Monoclinic Hf2Zr3S7Se3 from first principles

The starting structure is that of ZrS2 (P-3m1), with 3/10 of the S replaced by Se and 2/5 of the Zr replaced by Hf in one ordered arrangement.

Method
HSE06+D3: hybrid DFT (VASP), gave the structure
G0W0@r2SCAN: many-body GW (VASP), at the HSE06+D3 geometry
r2SCAN+D3(BJ): meta-GGA DFT (our DFT code), relaxed for itself

Computing times, on virtual CPUs of a shared AMD EPYC server
Method | k-points | One run
HSE06+D3 (VASP) | 4×2×4 | not given
r2SCAN+D3(BJ) (our DFT code) | 7×3×7 | 2.1 min on 4 CPUs
MS0 (VASP) | 7×3×7 | not given
r2SCAN+rVV10 (our DFT code) | 7×3×7 | 67 s on 2 CPUs
G0W0@r2SCAN (VASP) | 5×2×5 | not given
One run is the wall time to compute the 15-atom cell from scratch, at fixed geometry with those k-points, plus any analysis of its bands, orbitals and charges, which differs between methods. Semilocal runs correct the energies, forces and stresses of HSE06+D3 (VASP) for a coarse k-mesh, and a single run's time leaves them out.

The G0W0@r2SCAN k-mesh misses a band edge, which was reached by a step of 0.10 eV along the r2SCAN+D3(BJ) bands. The formation energy's elemental references include the S8 molecule. HSE06+D3 (VASP): In tests on layered crystals, this functional mostly had a layer's own lattice within 1%, but put the layers 2 to 3% too far apart. The HSE06+D3 k-mesh is coarse, which can put its gap about 0.1 eV off.

Structure
The crystal is monoclinic (Cm). Its primitive cell in extended XYZ format, in Å:
15
Lattice="0 3.6781 0 -2.1217 0 8.5875 11.3388 -1.8391 0.0915" pbc="T T T"
S 1.598 1.839 4.536
S 10.27 1.839 2.415
S -1.109 0 6.273
S 7.631 0 4.122
S 4.928 1.839 5.807
S 6.999 1.839 1.145
S 4.313 0 2.819
Se 7.45 0 7.902
Se 2.333 0 7.654
Se 1.707 1.839 0.791
Zr 5.967 1.839 3.475
Zr 3.277 0 5.15
Zr 0.55 1.839 6.853
Hf 11.316 1.839 0.099
Hf 8.629 0 1.805

Stability
At 0 K, the machine-learned potential SevenNet-0+D3(BJ) finds no imaginary vibration in a supercell of 30 atoms.

Properties
Method | Band gap (eV) | Formation energy (eV/atom) | Volume per atom (Å³) | Harmonic-mean hole mass (m_e)
HSE06+D3 | 1.41 | n/a | 23.92 | n/a
G0W0@r2SCAN | 1.55 | n/a | n/a | n/a
r2SCAN+D3(BJ) | 0.99 | −1.787 | 23.48 | 0.34

In HSE06+D3 the gap is indirect; the valence edge is mainly Se p and S p.